Relaxed structures: ZrTiO4

Hydrostatic pressure was applied to ZrTiO4. The atoms and the lattice relaxed at each pressure.

ZrTiO4 (P-4m2), unstable to distortion according to a learned potential, relaxed in rSCAN (VASP):
{"group": "P-4m2", "cell": {"a": 3.49, "c": 5.189}, "sites": [["O", "2g", 0, 0.5, 0.3064], ["O", "2g", 0, 0.5, 0.8296], ["Ti", "1a", 0, 0, 0], ["Zr", "1c", 0.5, 0.5, 0.5]]}

ZrTiO4 (P-4m2), at 2.5 GPa, relaxed in PBEsol (VASP):
{"group": "P-4m2", "cell": {"a": 3.472, "c": 5.109}, "sites": [["O", "2g", 0, 0.5, 0.3003], ["O", "2g", 0, 0.5, 0.824], ["Ti", "1a", 0, 0, 0], ["Zr", "1c", 0.5, 0.5, 0.5]]}

ZrTiO4 (P-4m2), at 2.5 GPa, relaxed in rSCAN (VASP):
{"group": "P-4m2", "cell": {"a": 3.48, "c": 5.15}, "sites": [["O", "2g", 0, 0.5, 0.3037], ["O", "2g", 0, 0.5, 0.827], ["Ti", "1a", 0, 0, 0], ["Zr", "1c", 0.5, 0.5, 0.5]]}

ZrTiO4 (P-4m2), at 2.5 GPa, relaxed in LDA (CP2K):
{"group": "P-4m2", "cell": {"a": 3.441, "c": 5.037}, "sites": [["O", "2g", 0, 0.5, 0.2966], ["O", "2g", 0, 0.5, 0.8207], ["Ti", "1a", 0, 0, 0], ["Zr", "1c", 0.5, 0.5, 0.5]]}

ZrTiO4 (P-4m2), at 5 GPa, relaxed in PBEsol (VASP):
{"group": "P-4m2", "cell": {"a": 3.461, "c": 5.076}, "sites": [["O", "2g", 0, 0.5, 0.2979], ["O", "2g", 0, 0.5, 0.8217], ["Ti", "1a", 0, 0, 0], ["Zr", "1c", 0.5, 0.5, 0.5]]}

ZrTiO4 (P-4m2), at 5 GPa, relaxed in rSCAN (VASP):
{"group": "P-4m2", "cell": {"a": 3.469, "c": 5.117}, "sites": [["O", "2g", 0, 0.5, 0.3013], ["O", "2g", 0, 0.5, 0.8246], ["Ti", "1a", 0, 0, 0], ["Zr", "1c", 0.5, 0.5, 0.5]]}

ZrTiO4 (P-4m2), at 5 GPa, relaxed in LDA (CP2K):
{"group": "P-4m2", "cell": {"a": 3.431, "c": 5.009}, "sites": [["O", "2g", 0, 0.5, 0.2943], ["O", "2g", 0, 0.5, 0.8185], ["Ti", "1a", 0, 0, 0], ["Zr", "1c", 0.5, 0.5, 0.5]]}

ZrTiO4 (P-4m2), at 10 GPa, relaxed in PBEsol (VASP):
{"group": "P-4m2", "cell": {"a": 3.441, "c": 5.02}, "sites": [["O", "2g", 0, 0.5, 0.2936], ["O", "2g", 0, 0.5, 0.8176], ["Ti", "1a", 0, 0, 0], ["Zr", "1c", 0.5, 0.5, 0.5]]}

ZrTiO4 (P-4m2), at 10 GPa, relaxed in rSCAN (VASP):
{"group": "P-4m2", "cell": {"a": 3.45, "c": 5.055}, "sites": [["O", "2g", 0, 0.5, 0.297], ["O", "2g", 0, 0.5, 0.8204], ["Ti", "1a", 0, 0, 0], ["Zr", "1c", 0.5, 0.5, 0.5]]}

ZrTiO4 (P-4m2), at 10 GPa, relaxed in LDA (CP2K):
{"group": "P-4m2", "cell": {"a": 3.413, "c": 4.959}, "sites": [["O", "2g", 0, 0.5, 0.2905], ["O", "2g", 0, 0.5, 0.8147], ["Ti", "1a", 0, 0, 0], ["Zr", "1c", 0.5, 0.5, 0.5]]}
